Relaxed structures: Mn2CoO6

Sheets with different numbers of (0001) layers were taken from layered Mn2CoO6, stacked as in the bulk. Each sheet stands free in vacuum, and its atoms and in-plane lattice relaxed.

Mn2CoO6 (P-31m), spin-polarized, relaxed in rVV10 (doubtful):
{"group": "P-31m", "cell": {"a": 4.974, "c": 4.359}, "sites": [["Co", "1a", 0, 0, 0], ["Mn", "2c", "1/3", "2/3", 0], ["O", "6k", 0, 0.3315, 0.2184]]}

A sheet of Mn2CoO6 (P-31m), 1 layer, spin-polarized, relaxed in r2SCAN+D3(BJ):
9
Lattice="4.8987 0 0 -2.4494 4.2424 0 0 0 14.9034" pbc="T T F"
O 3.28 0 6.504
O 0.809 1.402 6.504
O -1.64 2.84 6.504
Co 0 0 7.452
Mn 2.449 1.414 7.452
Mn 0 2.828 7.452
O 1.619 0 8.399
O -0.809 1.402 8.399
O 1.64 2.84 8.399

A sheet of Mn2CoO6 (P-31m), 1 layer, spin-polarized, relaxed in rVV10:
9
Lattice="4.9761 0 0 -2.4881 4.3095 0 0 0 14.9034" pbc="T T F"
O 3.327 0 6.493
O 0.824 1.428 6.493
O -1.664 2.881 6.493
Co 0 0 7.452
Mn 2.488 1.436 7.452
Mn 0 2.873 7.452
O 1.649 0 8.41
O -0.824 1.428 8.41
O 1.664 2.881 8.41

A sheet of Mn2CoO6 (P-31m), 2 layers, spin-polarized, relaxed in r2SCAN+D3(BJ):
18
Lattice="4.8995 0 0 -2.4497 4.2431 0 0 0 19.262" pbc="T T F"
O 3.281 0 6.425
O 0.809 1.402 6.425
O -1.64 2.841 6.425
Co 0 0 7.375
Mn 2.45 1.414 7.372
Mn 0 2.829 7.372
O 1.62 0 8.319
O -0.81 1.403 8.319
O 1.64 2.84 8.319
O 3.279 0 10.943
O 0.81 1.403 10.943
O -1.64 2.84 10.943
Co 0 0 11.887
Mn 2.45 1.414 11.89
Mn 0 2.829 11.89
O 1.619 0 12.837
O -0.809 1.402 12.837
O 1.64 2.841 12.837

A sheet of Mn2CoO6 (P-31m), 2 layers, spin-polarized, relaxed in rVV10:
18
Lattice="4.9747 0 0 -2.4874 4.3082 0 0 0 19.262" pbc="T T F"
O 3.325 0 6.49
O 0.825 1.429 6.49
O -1.663 2.88 6.49
Mn 2.487 1.436 7.447
Mn 0 2.872 7.447
Co 0 0 7.451
O 1.652 0 8.403
O -0.826 1.43 8.403
O 1.662 2.878 8.403
O 3.323 0 10.859
O 0.826 1.43 10.859
O -1.662 2.878 10.859
Co 0 0 11.811
Mn 2.487 1.436 11.815
Mn 0 2.872 11.815
O 1.65 0 12.772
O -0.825 1.429 12.772
O 1.663 2.88 12.772
